Relaxed structures from a DFT study of La on In's site in InSb (F-43m)

They can include metastable forms and reference structures, such as a clean host or a free molecule. Learned potentials proposed many of the starting structures, and made any amorphous part.

A periodic cell (In63LaSb64), relaxed in r2SCAN+rVV10:
128
Lattice="-13.0415 0 13.0415 0 13.0415 13.0415 -13.0415 13.0415 0" pbc="T T T"
In -6.508 6.528 0.03
In -6.506 3.288 3.296
In -9.752 6.538 3.296
In -13.01 9.701 3.392
In -16.389 13.069 3.397
Sb -4.867 4.919 4.924
Sb -8.121 8.176 4.923
Sb -11.379 11.429 4.9
Sb -14.661 14.694 4.912
In -0.021 6.427 6.428
In -6.623 13.041 6.425
In -9.753 3.286 6.545
In -13.019 6.52 6.545
In -16.304 9.771 6.536
In -13.049 13.023 6.52
In -19.56 13.058 6.542
In -6.488 6.553 6.557
In -9.753 9.807 6.552
In -16.279 16.331 6.557
Sb -11.415 14.669 8.143
Sb -8.121 4.919 8.178
Sb -11.396 8.164 8.165
Sb -4.855 8.193 8.192
Sb -14.673 11.404 8.159
Sb -8.118 11.428 8.195
Sb -17.921 14.684 8.165
Sb -14.662 17.967 8.203
In -13.008 3.383 9.725
In -22.7 13.067 9.714
In -16.306 6.534 9.783
In -9.743 6.561 9.804
In -19.546 9.772 9.781
In -13.037 9.783 9.791
In -6.43 9.851 9.841
In -16.296 13.041 9.788
In -9.781 13.059 9.791
In -19.526 16.333 9.806
In -13.026 16.299 9.79
In -6.563 16.322 9.776
In -9.77 19.528 9.776
In -16.243 19.658 9.845
Sb -11.371 4.913 11.429
Sb -14.67 8.153 11.415
Sb -8.111 8.204 11.427
Sb -17.923 11.405 11.412
Sb -11.407 11.42 11.418
Sb -21.172 14.695 11.427
Sb -14.665 14.675 11.418
Sb -8.142 14.675 11.433
Sb -11.409 17.938 11.43
Sb -17.885 17.968 11.428
Sb -4.753 11.483 11.481
Sb -14.607 21.333 11.485
La -0.97 12.061 12.109
In -6.632 6.41 13.029
In -13.046 6.516 13.04
In -16.293 9.783 13.049
In -19.564 13.023 13.037
In -16.372 3.389 13.081
In -22.697 9.704 13.073
In -9.781 9.793 13.058
In -13.034 13.049 13.052
In -6.486 13.07 13.073
In -23.045 16.072 13.065
In -16.294 16.298 13.058
In -9.767 16.314 13.065
In -13.017 19.592 13.07
In -16.386 22.749 13.273
Sb -24.895 14.267 14.249
Sb -21.335 17.793 14.604
Sb -14.661 4.917 14.714
Sb -17.922 8.167 14.691
Sb -11.413 8.152 14.674
Sb -21.187 11.429 14.705
Sb -14.667 11.42 14.679
Sb -8.143 11.431 14.677
Sb -17.94 14.668 14.671
Sb -11.402 14.68 14.684
Sb -4.872 14.706 14.71
Sb -14.656 17.937 14.677
Sb -8.139 17.944 14.699
Sb -18.062 21.064 14.719
Sb -11.38 21.209 14.705
Sb -14.759 24.37 14.975
In -23.049 13.095 16.077
In -26.064 16.086 16.092
In -16.284 6.563 16.343
In -19.534 9.81 16.334
In -13.028 9.795 16.307
In -6.568 9.765 16.319
In -16.293 13.058 16.307
In -9.768 13.061 16.32
In -19.631 16.274 16.269
In -13.02 16.315 16.319
In -22.862 19.486 16.269
In -16.307 19.526 16.32
Sb -21.326 14.612 17.8
Sb -24.531 17.807 17.805
Sb -11.41 11.432 17.945
Sb -14.653 14.676 17.945
Sb -17.984 17.901 17.901
Sb -21.234 21.134 17.899
Sb -14.662 8.208 17.975
Sb -17.893 11.432 17.97
Sb -8.138 14.69 17.952
Sb -11.389 17.944 17.952
Sb -14.692 21.133 17.982
Sb -17.993 24.418 17.98
In -9.772 9.765 19.523
In -22.859 16.275 19.491
In -16.311 16.319 19.528
In -19.58 19.547 19.549
In -13.015 13.071 19.603
In -16.248 9.853 19.658
Sb -18.046 14.719 21.087
Sb -21.231 17.903 21.141
Sb -24.42 21.082 21.085
Sb -21.161 24.417 21.149
Sb -11.379 14.703 21.222
Sb -14.7 17.962 21.156
Sb -17.946 21.175 21.18
Sb -14.611 11.487 21.335
In -16.354 13.293 22.777
In -25.859 22.774 22.763
Sb -14.703 14.941 24.434
Sb -17.98 17.969 24.431
Sb -21.15 21.137 24.431
Sb -24.179 24.398 24.408

A periodic cell (In26LaSb27, charge +2), relaxed in HSE06:
54
Lattice="9.7811 0 -9.7811 0 9.7811 -9.7811 9.7811 9.7811 0" pbc="T T T"
Sb 11.151 11.064 -18.194
Sb 14.55 14.515 -17.94
Sb 17.335 17.836 -17.344
In 9.786 12.867 -16.458
In 12.975 9.867 -16.372
In 16.278 13.036 -16.275
In 9.661 6.568 -16.069
Sb 11.404 14.517 -14.796
Sb 14.67 11.362 -14.672
Sb 14.673 17.802 -14.676
Sb 11.413 8.226 -14.635
Sb 8.188 11.564 -14.51
Sb 17.936 14.52 -14.548
In 13.067 13.038 -13.067
In 6.591 6.469 -12.967
In 13.006 6.556 -13.008
In 9.785 9.803 -12.973
In 16.366 9.862 -12.974
Sb 11.998 17.838 -11.998
Sb 11.41 4.843 -11.41
Sb 8.185 8.14 -11.377
Sb 14.632 8.221 -11.412
Sb 11.396 11.5 -11.395
Sb 5.059 11.566 -11.365
Sb 14.789 14.523 -11.405
Sb 8.273 15.001 -11.29
Sb 18.181 11.072 -11.158
In 3.49 6.57 -9.89
In 9.785 6.449 -9.778
In 6.595 9.802 -9.771
In 12.979 9.804 -9.781
In 3.104 12.868 -9.775
In 16.456 12.878 -9.79
In 9.786 13.141 -9.774
La 9.773 18.197 -9.785
In 16.075 6.554 -9.673
Sb 11.285 15.021 -8.273
Sb 8.153 4.844 -8.151
Sb 11.381 8.142 -8.182
Sb 8.174 11.497 -8.158
Sb 14.502 11.58 -8.194
Sb 4.935 8.225 -8.143
In 3.168 3.581 -6.608
In 12.972 6.463 -6.594
In 9.787 9.801 -6.575
In 6.56 6.556 -6.549
In 6.28 0.478 -6.292
Sb 11.379 11.571 -5.05
Sb 4.891 5.012 -4.889
Sb 8.156 8.22 -4.921
In 3.503 0.472 -3.491
In 9.898 6.553 -3.484
In 6.609 3.566 -3.173
In 9.774 12.872 -3.105

A periodic cell (In26LaSb27, charge +1, net moment 1 μB), relaxed in HSE06:
54
Lattice="9.7811 0 -9.7811 0 9.7811 -9.7811 9.7811 9.7811 0" pbc="T T T"
In 12.92 12.93 -19.548
Sb 11.202 11.175 -18.145
Sb 14.561 14.569 -17.927
Sb 17.486 17.709 -17.45
In 12.981 9.855 -16.364
In 9.801 12.931 -16.422
In 16.29 13.053 -16.29
In 9.765 6.505 -16.124
Sb 11.42 14.574 -14.781
Sb 14.658 11.397 -14.685
Sb 14.669 17.929 -14.677
Sb 11.421 8.213 -14.639
Sb 8.177 11.52 -14.589
Sb 17.918 14.595 -14.581
In 13.053 13.053 -13.053
In 9.774 3.2 -12.954
In 6.54 6.539 -13.02
In 13.031 6.558 -13.01
In 9.774 9.811 -13.006
In 16.336 9.868 -13.004
Sb 11.893 17.717 -11.843
Sb 11.412 4.886 -11.401
Sb 8.165 8.163 -11.396
Sb 14.663 8.21 -11.4
Sb 4.977 11.52 -11.384
Sb 11.406 11.467 -11.402
Sb 14.76 14.595 -11.423
Sb 18.075 11.283 -11.262
Sb 8.223 14.858 -11.34
La 9.656 18.578 -9.898
In 6.607 3.204 -9.786
In 3.438 6.505 -9.79
In 9.783 6.508 -9.778
In 6.557 9.811 -9.784
In 13.015 9.813 -9.769
In 9.79 13.096 -9.771
In 16.136 6.496 -9.724
Sb 11.399 8.165 -8.163
Sb 8.163 11.467 -8.153
Sb 14.595 11.522 -8.171
Sb 11.36 14.844 -8.2
Sb 8.163 4.886 -8.146
Sb 4.928 8.211 -8.135
In 3.226 3.436 -6.553
In 13.021 6.529 -6.545
In 6.558 6.559 -6.524
In 9.796 9.813 -6.543
In 6.386 0.276 -6.382
Sb 11.394 11.519 -4.962
Sb 4.897 4.98 -4.885
Sb 8.167 8.211 -4.892
In 3.405 0.273 -3.393
In 9.848 6.5 -3.421
In 6.57 3.445 -3.213

A periodic cell (In26LaSb27), relaxed in HSE06:
54
Lattice="9.7811 0 -9.7811 0 9.7811 -9.7811 9.7811 9.7811 0" pbc="T T T"
In 12.83 12.822 -19.552
In 16.201 16.219 -19.284
Sb 10.977 11.027 -18.367
Sb 14.504 14.499 -17.932
Sb 17.907 17.926 -17.713
In 12.821 9.859 -16.522
In 9.793 12.826 -16.513
In 16.296 13.045 -16.297
In 13.033 16.279 -16.31
In 9.816 6.505 -16.188
In 6.494 9.829 -16.179
Sb 14.525 11.414 -14.817
Sb 11.411 14.503 -14.836
Sb 14.671 17.892 -14.669
Sb 11.46 8.199 -14.638
Sb 8.181 11.466 -14.612
Sb 17.916 14.659 -14.65
In 3.387 9.835 -13.062
In 16.262 10.113 -13.082
In 10.068 16.228 -13.138
In 9.842 3.372 -13.021
In 6.551 6.539 -13.01
In 13.143 6.633 -12.975
In 9.805 9.8 -13.011
In 13.044 13.046 -13.046
In 6.596 13.159 -12.972
Sb 11.49 4.965 -11.373
Sb 8.179 8.167 -11.382
Sb 11.438 11.433 -11.373
Sb 4.957 11.47 -11.379
Sb 14.69 14.661 -11.425
Sb 11.632 17.937 -11.424
Sb 14.816 8.241 -11.324
Sb 18.016 11.592 -11.322
Sb 8.235 14.817 -11.33
In 6.554 9.802 -9.754
In 6.536 3.373 -9.719
In 3.375 6.509 -9.741
In 9.816 6.549 -9.745
In 13.103 9.846 -9.717
In 9.836 13.088 -9.726
Sb 8.188 4.965 -8.073
Sb 4.927 8.204 -8.098
Sb 11.441 8.199 -8.121
Sb 8.192 11.435 -8.121
Sb 14.723 11.478 -8.086
Sb 11.459 14.728 -8.102
In 3.317 3.337 -6.463
In 9.848 9.848 -6.456
In 6.589 6.633 -6.418
Sb 4.951 4.974 -4.831
Sb 11.477 11.48 -4.834
Sb 8.24 8.243 -4.745
La 8.651 8.575 -1.127

A periodic cell (In26LaSb27, charge -2), relaxed in HSE06:
54
Lattice="9.7811 0 -9.7811 0 9.7811 -9.7811 9.7811 9.7811 0" pbc="T T T"
Sb 11.267 11.45 -18.045
Sb 14.666 14.644 -17.925
Sb 17.827 17.952 -17.812
In 13.109 10 -16.338
In 16.299 13.025 -16.273
In 19.29 16.16 -16.118
Sb 11.345 8.218 -14.795
Sb 8.14 11.51 -14.67
Sb 14.739 17.866 -14.655
Sb 14.767 11.372 -14.571
Sb 11.45 14.679 -14.638
Sb 17.912 14.457 -14.438
In 13.006 6.643 -13.085
In 9.809 9.877 -13.062
In 6.591 6.495 -12.975
In 13.147 13.083 -13.017
In 16.517 9.863 -12.877
Sb 11.399 4.933 -11.454
Sb 4.896 11.505 -11.474
Sb 8.177 8.229 -11.405
Sb 14.671 8.22 -11.403
Sb 11.424 11.507 -11.38
Sb 14.87 14.578 -11.36
Sb 8.194 14.803 -11.404
Sb 18.366 10.991 -11.019
In 12.813 16.279 -10.544
In 13.004 3.286 -9.788
In 9.755 6.516 -9.778
In 6.449 9.829 -9.799
In 16.474 12.772 -9.849
In 16.265 6.565 -9.734
In 13.036 9.829 -9.742
In 9.774 13.145 -9.72
La 1.296 8.326 -8.826
Sb 4.674 8.146 -8.361
Sb 8.059 4.915 -8.191
Sb 8.139 11.418 -8.166
Sb 11.394 8.16 -8.147
Sb 14.613 11.509 -8.104
Sb 11.333 14.872 -8.093
In 6.369 6.625 -6.668
In 6.45 0.079 -6.457
In 3.152 3.39 -6.531
In 9.777 3.362 -6.548
In 13.044 6.525 -6.526
In 9.751 9.78 -6.49
Sb 8.034 8.14 -4.974
Sb 4.849 4.986 -4.924
Sb 11.435 11.434 -4.931
In 3.35 0.019 -3.355
In 6.543 3.415 -3.262
In 9.818 6.647 -3.337
In 9.811 12.78 -3.046
Sb 10.839 8.927 -2.084

A periodic cell (In26LaSb27, charge -1, net moment 1 μB), relaxed in HSE06:
54
Lattice="9.7811 0 -9.7811 0 9.7811 -9.7811 9.7811 9.7811 0" pbc="T T T"
Sb 11.256 11.46 -18.079
Sb 14.642 14.661 -17.935
Sb 17.828 17.935 -17.86
In 13.102 10.106 -16.285
In 16.277 13.051 -16.291
In 19.261 16.143 -16.126
Sb 11.336 8.211 -14.804
Sb 8.113 11.488 -14.707
Sb 11.416 14.677 -14.687
Sb 14.669 17.905 -14.673
Sb 14.786 11.42 -14.53
Sb 17.863 14.487 -14.441
In 13.011 6.641 -13.109
In 9.761 9.854 -13.093
In 6.515 6.534 -12.995
In 13.061 13.082 -13.038
In 16.528 9.88 -12.855
Sb 11.166 18.313 -11.648
Sb 11.396 4.957 -11.475
Sb 4.857 11.499 -11.478
Sb 8.143 8.22 -11.425
Sb 14.68 8.213 -11.434
Sb 11.39 11.467 -11.415
Sb 14.82 14.555 -11.397
Sb 8.149 14.768 -11.434
Sb 18.376 11.036 -11.024
In 13.014 16.291 -10.22
In 12.989 3.312 -9.805
In 9.759 6.543 -9.805
In 16.25 6.545 -9.759
In 13.041 9.823 -9.792
In 6.46 9.859 -9.829
In 16.52 12.834 -9.835
In 9.739 13.109 -9.783
La 1.341 8.316 -8.568
Sb 8.088 4.95 -8.186
Sb 4.759 8.248 -8.248
Sb 11.394 8.185 -8.178
Sb 8.118 11.442 -8.176
Sb 14.653 11.479 -8.166
Sb 11.299 14.787 -8.116
In 9.762 3.333 -6.569
In 3.219 3.366 -6.574
In 6.423 6.633 -6.611
In 13.015 6.538 -6.548
In 9.758 9.808 -6.535
In 16.228 9.818 -6.49
Sb 11.403 11.481 -4.96
Sb 4.856 4.98 -4.937
Sb 8.089 8.188 -4.943
In 13.069 9.855 -3.383
In 6.511 3.369 -3.288
In 9.792 6.588 -3.342
In 9.786 12.839 -3.067

A periodic cell (In26LaSb27, charge +2), relaxed in DD-RSH-CAM:
54
Lattice="9.7811 0 -9.7811 0 9.7811 -9.7811 9.7811 9.7811 0" pbc="T T T"
Sb 11.126 11.04 -18.22
Sb 14.545 14.51 -17.942
Sb 17.331 17.845 -17.34
In 9.789 12.855 -16.467
In 12.965 9.877 -16.381
In 16.277 13.038 -16.274
In 9.659 6.572 -16.068
Sb 11.401 14.512 -14.802
Sb 14.67 11.358 -14.672
Sb 14.673 17.809 -14.677
Sb 11.418 8.23 -14.639
Sb 8.192 11.568 -14.506
Sb 17.939 14.515 -14.542
In 13.068 13.04 -13.068
In 6.589 6.472 -12.969
In 13.007 6.555 -13.009
In 9.786 9.802 -12.973
In 16.375 9.872 -12.965
Sb 12.002 17.847 -12.003
Sb 11.412 4.84 -11.412
Sb 8.186 8.138 -11.376
Sb 14.636 8.223 -11.417
Sb 11.397 11.502 -11.395
Sb 5.064 11.571 -11.361
Sb 14.794 14.518 -11.402
Sb 8.279 15.016 -11.284
Sb 18.206 11.048 -11.133
In 3.491 6.574 -9.892
In 9.785 6.446 -9.778
In 6.595 9.801 -9.77
In 12.98 9.803 -9.783
In 3.095 12.857 -9.772
In 16.464 12.867 -9.793
In 9.786 13.143 -9.774
La 9.773 18.166 -9.786
In 16.074 6.558 -9.671
Sb 11.278 15.037 -8.279
Sb 11.38 8.141 -8.183
Sb 8.174 11.499 -8.157
Sb 14.498 11.585 -8.197
Sb 8.151 4.841 -8.149
Sb 4.931 8.228 -8.138
In 3.161 3.59 -6.615
In 12.975 6.466 -6.592
In 9.785 9.8 -6.574
In 6.559 6.555 -6.548
In 6.272 0.488 -6.284
Sb 11.376 11.575 -5.054
Sb 4.891 5.007 -4.889
Sb 8.151 8.223 -4.917
In 3.51 0.482 -3.498
In 9.901 6.557 -3.485
In 6.616 3.575 -3.166
In 9.771 12.861 -3.096

A periodic cell (In26LaSb27, charge +1, net moment 1 μB), relaxed in DD-RSH-CAM:
54
Lattice="9.7811 0 -9.7811 0 9.7811 -9.7811 9.7811 9.7811 0" pbc="T T T"
In 12.9 12.91 -19.54
Sb 11.156 11.126 -18.19
Sb 14.548 14.558 -17.931
Sb 17.463 17.708 -17.425
In 12.967 9.879 -16.378
In 9.811 12.912 -16.441
In 16.284 13.06 -16.285
In 9.757 6.511 -16.11
Sb 11.419 14.563 -14.794
Sb 14.659 11.392 -14.683
Sb 14.669 17.95 -14.68
Sb 11.428 8.222 -14.642
Sb 8.186 11.535 -14.579
Sb 17.921 14.582 -14.565
In 13.056 13.058 -13.056
In 6.535 6.544 -13.024
In 13.029 6.562 -13.01
In 9.773 9.808 -13.004
In 16.353 9.888 -12.988
In 9.764 3.176 -12.929
Sb 11.918 17.718 -11.864
Sb 11.415 4.878 -11.405
Sb 8.166 8.157 -11.393
Sb 14.666 8.217 -11.408
Sb 4.988 11.535 -11.374
Sb 11.407 11.469 -11.405
Sb 14.776 14.581 -11.42
Sb 8.238 14.886 -11.328
Sb 18.129 11.219 -11.21
La 9.663 18.486 -9.89
In 6.633 3.178 -9.796
In 3.453 6.511 -9.797
In 9.782 6.494 -9.779
In 6.56 9.809 -9.782
In 13.012 9.81 -9.772
In 9.788 13.094 -9.773
In 16.125 6.503 -9.718
Sb 11.393 8.161 -8.167
Sb 14.582 11.538 -8.184
Sb 11.342 14.875 -8.219
Sb 8.159 4.877 -8.143
Sb 4.925 8.221 -8.126
Sb 8.158 11.471 -8.149
In 3.212 3.461 -6.567
In 13.024 6.534 -6.544
In 6.559 6.562 -6.526
In 9.793 9.812 -6.545
In 6.38 0.312 -6.379
Sb 11.384 11.536 -4.973
Sb 4.894 4.983 -4.887
Sb 8.159 8.219 -4.889
In 3.41 0.307 -3.4
In 9.857 6.509 -3.434
In 6.579 3.469 -3.203

A periodic cell (In26LaSb27), relaxed in DD-RSH-CAM:
54
Lattice="9.7811 0 -9.7811 0 9.7811 -9.7811 9.7811 9.7811 0" pbc="T T T"
In 12.812 12.804 -19.545
In 16.201 16.219 -19.273
Sb 10.937 10.987 -18.407
Sb 14.494 14.488 -17.937
Sb 17.92 17.939 -17.715
In 12.802 9.869 -16.54
In 9.801 12.808 -16.531
In 16.294 13.043 -16.298
In 13.032 16.276 -16.312
In 9.818 6.507 -16.186
In 6.496 9.833 -16.177
Sb 14.516 11.408 -14.826
Sb 11.406 14.492 -14.847
Sb 14.669 17.891 -14.67
Sb 11.467 8.204 -14.641
Sb 8.185 11.472 -14.612
Sb 17.916 14.657 -14.65
In 3.389 9.839 -13.06
In 16.265 10.126 -13.079
In 10.08 16.229 -13.137
In 9.844 3.372 -13.017
In 6.551 6.54 -13.009
In 13.148 6.638 -12.972
In 9.806 9.799 -13.013
In 13.043 13.044 -13.049
In 6.6 13.165 -12.968
Sb 11.498 4.965 -11.37
Sb 8.18 8.167 -11.381
Sb 11.437 11.433 -11.373
Sb 4.957 11.477 -11.375
Sb 14.689 14.659 -11.426
Sb 11.63 17.951 -11.411
Sb 14.831 8.243 -11.324
Sb 18.033 11.588 -11.306
Sb 8.237 14.831 -11.329
In 6.553 9.801 -9.753
In 6.54 3.373 -9.716
In 3.376 6.511 -9.738
In 9.817 6.546 -9.745
In 13.106 9.843 -9.72
In 9.833 13.09 -9.729
Sb 8.192 4.964 -8.065
Sb 4.924 8.208 -8.091
Sb 11.44 8.2 -8.121
Sb 8.192 11.435 -8.121
Sb 14.724 11.477 -8.088
Sb 11.457 14.729 -8.104
In 3.316 3.337 -6.464
In 9.845 9.845 -6.453
In 6.592 6.638 -6.413
Sb 4.951 4.974 -4.831
Sb 11.476 11.479 -4.833
Sb 8.24 8.244 -4.73
La 8.655 8.578 -1.124

A periodic cell (In26LaSb27, charge -2), relaxed in DD-RSH-CAM:
54
Lattice="9.7811 0 -9.7811 0 9.7811 -9.7811 9.7811 9.7811 0" pbc="T T T"
Sb 11.244 11.455 -18.062
Sb 14.666 14.638 -17.926
Sb 17.818 17.967 -17.815
In 13.109 10.005 -16.352
In 16.299 13.022 -16.269
In 19.279 16.155 -16.119
Sb 11.34 8.222 -14.813
Sb 8.142 11.513 -14.667
Sb 14.748 17.85 -14.657
Sb 14.773 11.36 -14.565
Sb 11.458 14.674 -14.632
Sb 17.918 14.438 -14.423
In 13.005 6.655 -13.095
In 9.818 9.88 -13.065
In 6.6 6.49 -12.967
In 13.164 13.088 -13.01
In 16.536 9.872 -12.859
Sb 11.397 4.941 -11.466
Sb 4.902 11.51 -11.475
Sb 8.183 8.237 -11.405
Sb 14.669 8.228 -11.407
Sb 11.428 11.514 -11.381
Sb 8.201 14.81 -11.397
Sb 14.881 14.582 -11.332
Sb 18.401 10.958 -10.975
In 12.787 16.28 -10.579
In 12.998 3.29 -9.797
In 9.751 6.512 -9.78
In 6.445 9.825 -9.797
In 16.481 12.747 -9.849
In 16.259 6.568 -9.736
In 13.032 9.829 -9.741
In 9.778 13.146 -9.715
La 1.286 8.332 -8.821
Sb 4.651 8.128 -8.391
Sb 8.046 4.914 -8.196
Sb 8.139 11.416 -8.165
Sb 11.389 8.157 -8.149
Sb 14.602 11.517 -8.1
Sb 11.344 14.888 -8.105
In 6.354 6.629 -6.679
In 6.44 0.09 -6.45
In 3.144 3.399 -6.527
In 9.772 3.372 -6.547
In 13.042 6.523 -6.53
In 9.748 9.774 -6.487
Sb 8.022 8.138 -4.974
Sb 4.851 4.988 -4.922
Sb 11.434 11.429 -4.929
In 3.369 0.019 -3.362
In 6.55 3.424 -3.259
In 9.818 6.647 -3.341
In 9.815 12.759 -3.025
Sb 10.847 8.932 -2.086

A periodic cell (In26LaSb27, charge -1, net moment 1 μB), relaxed in DD-RSH-CAM:
54
Lattice="9.7811 0 -9.7811 0 9.7811 -9.7811 9.7811 9.7811 0" pbc="T T T"
Sb 11.216 11.458 -18.114
Sb 14.639 14.658 -17.935
Sb 17.826 17.956 -17.871
In 13.095 10.128 -16.297
In 16.274 13.048 -16.288
In 19.248 16.142 -16.126
Sb 11.333 8.218 -14.819
Sb 8.113 11.489 -14.707
Sb 11.418 14.673 -14.685
Sb 14.666 17.896 -14.665
Sb 14.796 11.411 -14.519
Sb 17.865 14.47 -14.427
In 13.01 6.655 -13.118
In 9.763 9.854 -13.096
In 6.516 6.528 -12.987
In 13.07 13.085 -13.033
In 16.554 9.89 -12.832
Sb 11.153 18.323 -11.634
Sb 11.397 4.965 -11.485
Sb 4.857 11.502 -11.479
Sb 8.147 8.222 -11.424
Sb 14.683 8.219 -11.439
Sb 11.392 11.467 -11.418
Sb 14.834 14.542 -11.375
Sb 8.151 14.774 -11.431
Sb 18.439 10.995 -10.981
In 13.01 16.291 -10.234
In 12.983 3.314 -9.81
In 9.758 6.539 -9.806
In 16.246 6.549 -9.759
In 13.041 9.824 -9.792
In 6.458 9.856 -9.832
In 16.547 12.804 -9.836
In 9.739 13.106 -9.787
La 1.34 8.315 -8.549
Sb 4.747 8.246 -8.258
Sb 8.075 4.952 -8.19
Sb 11.392 8.184 -8.181
Sb 8.116 11.441 -8.177
Sb 14.652 11.484 -8.168
Sb 11.303 14.794 -8.13
In 9.755 3.339 -6.574
In 3.22 3.375 -6.579
In 6.412 6.637 -6.617
In 13.013 6.538 -6.55
In 9.755 9.805 -6.537
In 16.217 9.821 -6.484
Sb 11.401 11.484 -4.968
Sb 4.857 4.982 -4.934
Sb 8.081 8.19 -4.945
In 13.066 9.857 -3.383
In 6.516 3.373 -3.287
In 9.789 6.591 -3.347
In 0.013 3.04 -3.051
